Relaxed structures: MnS

In MnS, one Mn atom in 16 was replaced by Cr, Fe or In. All runs used one cell of 32 atoms, in which the atoms and the lattice relaxed.

MnS (I-4m2), spin-polarized, relaxed in r2SCAN+rVV10:
{"group": "I-4m2", "cell": {"a": 3.932, "c": 5.429}, "sites": [["Mn", "2a", 0, 0, 0], ["S", "2d", 0, 0.5, 0.75]]}

MnS (I-4m2), spin-polarized, relaxed in HSE12:
{"group": "I-4m2", "cell": {"a": 4.006, "c": 5.572}, "sites": [["Mn", "2a", 0, 0, 0], ["S", "2d", 0, 0.5, 0.75]]}

Cr substituting for Mn in MnS (I-4m2), 1 in 16, spin-polarized, relaxed in r2SCAN:
{"group": "I-42m", "cell": {"a": 11.113, "c": 10.996}, "sites": [["Cr", "2a", 0, 0, 0], ["Mn", "2b", 0, 0, 0.5], ["Mn", "4c", 0, 0.5, 0], ["Mn", "8i", 0.2475, 0.2475, 0.9992], ["Mn", "16j", 0.0009, 0.2499, 0.251], ["S", "8i", 0.1233, 0.1233, 0.8735], ["S", "8i", 0.1261, 0.1261, 0.377], ["S", "16j", 0.1251, 0.3747, 0.1248]]}

Cr substituting for Mn in MnS (I-4m2), 1 in 16, spin-polarized, relaxed in PBEsol:
{"group": "I-42m", "cell": {"a": 10.797, "c": 10.466}, "sites": [["Cr", "2a", 0, 0, 0], ["Mn", "2b", 0, 0, 0.5], ["Mn", "4c", 0, 0.5, 0], ["Mn", "8i", 0.2481, 0.2481, 0.001], ["Mn", "16j", 0.0027, 0.2489, 0.2482], ["S", "8i", 0.1245, 0.1245, 0.8756], ["S", "8i", 0.1263, 0.1263, 0.3776], ["S", "16j", 0.1232, 0.3733, 0.6256]]}

Cr substituting for Mn in MnS (I-4m2), 1 in 16, spin-polarized, relaxed in r2SCAN+rVV10:
{"group": "I-42m", "cell": {"a": 11.07, "c": 10.922}, "sites": [["Cr", "2a", 0, 0, 0], ["Mn", "2b", 0, 0, 0.5], ["Mn", "4c", 0, 0.5, 0], ["Mn", "8i", 0.2474, 0.2474, 0.9992], ["Mn", "16j", 0.001, 0.2499, 0.251], ["S", "8i", 0.1233, 0.1233, 0.8735], ["S", "8i", 0.1262, 0.1262, 0.3772], ["S", "16j", 0.1251, 0.3747, 0.1249]]}

Fe substituting for Mn in MnS (I-4m2), 1 in 16, spin-polarized, relaxed in r2SCAN:
{"group": "I-42m", "cell": {"a": 11.148, "c": 10.889}, "sites": [["Fe", "2a", 0, 0, 0], ["Mn", "2b", 0, 0, 0.5], ["Mn", "4c", 0, 0.5, 0], ["Mn", "8i", 0.2498, 0.2498, 0.0003], ["Mn", "16j", 0.0006, 0.2487, 0.7516], ["S", "8i", 0.1226, 0.1226, 0.8792], ["S", "8i", 0.1251, 0.1251, 0.3747], ["S", "16j", 0.1246, 0.3745, 0.6258]]}

Fe substituting for Mn in MnS (I-4m2), 1 in 16, spin-polarized, relaxed in PBEsol:
{"group": "I-42m", "cell": {"a": 10.796, "c": 10.442}, "sites": [["Fe", "2a", 0, 0, 0], ["Mn", "2b", 0, 0, 0.5], ["Mn", "4c", 0, 0.5, 0], ["Mn", "8i", 0.2485, 0.2485, 0.9985], ["Mn", "16j", 0.001, 0.2491, 0.7508], ["S", "8i", 0.1208, 0.1208, 0.8777], ["S", "8i", 0.1255, 0.1255, 0.3752], ["S", "16j", 0.1253, 0.3746, 0.1253]]}

Fe substituting for Mn in MnS (I-4m2), 1 in 16, spin-polarized, relaxed in r2SCAN+rVV10:
{"group": "I-42m", "cell": {"a": 11.105, "c": 10.815}, "sites": [["Fe", "2a", 0, 0, 0], ["Mn", "2b", 0, 0, 0.5], ["Mn", "4c", 0, 0.5, 0], ["Mn", "8i", 0.2499, 0.2499, 0.0002], ["Mn", "16j", 0.0006, 0.2487, 0.7518], ["S", "8i", 0.1226, 0.1226, 0.8794], ["S", "8i", 0.1251, 0.1251, 0.3745], ["S", "16j", 0.1246, 0.3745, 0.6258]]}

Fe substituting for Mn in MnS (I-4m2), 1 in 16, spin-polarized, relaxed in HSE06:
{"group": "I-42m", "cell": {"a": 11.297, "c": 11.059}, "sites": [["Fe", "2a", 0, 0, 0], ["Mn", "2b", 0, 0, 0.5], ["Mn", "4c", 0, 0.5, 0], ["Mn", "8i", 0.25, 0.25, 0.5003], ["Mn", "16j", 0.0002, 0.249, 0.7515], ["S", "8i", 0.1231, 0.1231, 0.8788], ["S", "8i", 0.1251, 0.1251, 0.3747], ["S", "16j", 0.1245, 0.3744, 0.6256]]}

Fe substituting for Mn in MnS (I-4m2), 1 in 16, spin-polarized, relaxed in HSE12:
{"group": "I-42m", "cell": {"a": 11.322, "c": 11.102}, "sites": [["Fe", "2a", 0, 0, 0], ["Mn", "2b", 0, 0, 0.5], ["Mn", "4c", 0, 0.5, 0], ["Mn", "8i", 0.2499, 0.2499, 0.5003], ["Mn", "16j", 0.0002, 0.249, 0.7516], ["S", "8i", 0.1232, 0.1232, 0.8788], ["S", "8i", 0.125, 0.125, 0.3746], ["S", "16j", 0.1245, 0.3744, 0.6256]]}

In substituting for Mn in MnS (I-4m2), 1 in 16, spin-polarized, relaxed in r2SCAN:
{"group": "I-42m", "cell": {"a": 11.182, "c": 11.105}, "sites": [["In", "2a", 0, 0, 0], ["Mn", "2b", 0, 0, 0.5], ["Mn", "4c", 0, 0.5, 0], ["Mn", "8i", 0.249, 0.249, 0.5001], ["Mn", "16j", 0.0011, 0.2539, 0.7429], ["S", "8i", 0.1245, 0.1245, 0.3758], ["S", "8i", 0.134, 0.134, 0.8615], ["S", "16j", 0.1212, 0.3719, 0.1231]]}

In substituting for Mn in MnS (I-4m2), 1 in 16, spin-polarized, relaxed in PBEsol:
{"group": "I-42m", "cell": {"a": 10.884, "c": 10.521}, "sites": [["In", "2a", 0, 0, 0], ["Mn", "2b", 0, 0, 0.5], ["Mn", "4c", 0, 0.5, 0], ["Mn", "8i", 0.2483, 0.2483, 0.5003], ["Mn", "16j", 0.0004, 0.2553, 0.74], ["S", "8i", 0.1245, 0.1245, 0.3756], ["S", "8i", 0.1326, 0.1326, 0.8632], ["S", "16j", 0.1203, 0.3704, 0.1233]]}

In substituting for Mn in MnS (I-4m2), 1 in 16, spin-polarized, relaxed in r2SCAN+rVV10:
{"group": "I-42m", "cell": {"a": 11.133, "c": 11.033}, "sites": [["In", "2a", 0, 0, 0], ["Mn", "2b", 0, 0, 0.5], ["Mn", "4c", 0, 0.5, 0], ["Mn", "8i", 0.2493, 0.2493, 0.5002], ["Mn", "16j", 0.0013, 0.254, 0.7423], ["S", "8i", 0.1247, 0.1247, 0.376], ["S", "8i", 0.1337, 0.1337, 0.8613], ["S", "16j", 0.1208, 0.3715, 0.1231]]}

In substituting for Mn in MnS (I-4m2), 1 in 16, spin-polarized, relaxed in HSE06:
{"group": "I-42m", "cell": {"a": 11.337, "c": 11.247}, "sites": [["In", "2a", 0, 0, 0], ["Mn", "2b", 0, 0, 0.5], ["Mn", "4c", 0, 0.5, 0], ["Mn", "8i", 0.2486, 0.2486, 0.5003], ["Mn", "16j", 0.0008, 0.2535, 0.7442], ["S", "8i", 0.1243, 0.1243, 0.3755], ["S", "8i", 0.1342, 0.1342, 0.8622], ["S", "16j", 0.1219, 0.3727, 0.1233]]}

In substituting for Mn in MnS (I-4m2), 1 in 16, spin-polarized, relaxed in HSE12:
{"group": "I-42m", "cell": {"a": 11.364, "c": 11.28}, "sites": [["In", "2a", 0, 0, 0], ["Mn", "2b", 0, 0, 0.5], ["Mn", "4c", 0, 0.5, 0], ["Mn", "8i", 0.2486, 0.2486, 0.5003], ["Mn", "16j", 0.0006, 0.2533, 0.7447], ["S", "8i", 0.1243, 0.1243, 0.3755], ["S", "8i", 0.1341, 0.1341, 0.8627], ["S", "16j", 0.1222, 0.373, 0.1233]]}
